NaBiTa2O6 (Fm-3m)

This crystal was modelled from KLaTa2O6 (Fm-3m; itself made from KLaNb2O6 by substitution) by replacing K by Na, then replacing La by Bi.

Method
VASP relaxed the cell in PBEsol, with PBE PAW potentials (O, Na_pv, Ta_pv, Bi_d), a 520 eV cutoff, Gaussian smearing of 0.1 eV. A copy was also relaxed with the machine-learned potential MACE-MPA-0.

Computing times, on virtual CPUs of a shared Intel Xeon server
Method | k-points | One run
PBEsol (VASP) | 7×7×7 | 91 s on 1 CPU
r2SCAN+rVV10 (VASP) | 7×7×7 | 4.3 min on 1 CPU
HSEsol (VASP) | 4×4×4 | 4.7 min on 16 CPUs
MACE-MPA-0 | n/a | 1.6 s on 1 CPU
One run is the wall time to compute the 10-atom cell from scratch, at fixed geometry with those k-points, plus any analysis of its bands, orbitals and charges, which differs between methods.

A machine-learned potential finds that this structure, once disturbed, distorts and gains at least 8 meV per atom. The density of states is a broadened average over interpolated bands, and can be 20% or more from the value at the Fermi level itself.

Structure
The crystal is cubic (Fm-3m). Its primitive cell in JSON:
{"lattice_angstrom": [[0.0, 4.0004, 4.0004], [4.0004, 0.0, 4.0004], [4.0004, 4.0004, 0.0]], "species": ["O", "O", "O", "O", "O", "O", "Na", "Bi", "Ta", "Ta"], "fractional": [[0.5, 0.5, 0.0], [0.0, 0.0, 0.5], [0.0, 0.5, 0.5], [0.5, 0.0, 0.0], [0.5, 0.0, 0.5], [0.0, 0.5, 0.0], [0.0, 0.0, 0.0], [0.5, 0.5, 0.5], [0.25, 0.25, 0.25], [0.75, 0.75, 0.75]]}

Properties
Formation energy (eV/atom): PBEsol gives −2.270, MACE-MPA-0 gives −2.332
Volume per atom (Å³): PBEsol gives 12.80, MACE-MPA-0 gives 13.09
Bulk modulus (GPa): MACE-MPA-0 gives 192
Density of states at E_F (states/eV per atom): PBEsol gives 0.35

It has no band gap in PBEsol, and the states at the Fermi level are mainly Ta d and Bi p.

Stability
At 0 K, MACE-MPA-0 finds it unstable, with imaginary vibration at the zone centre (down to 93i cm⁻¹).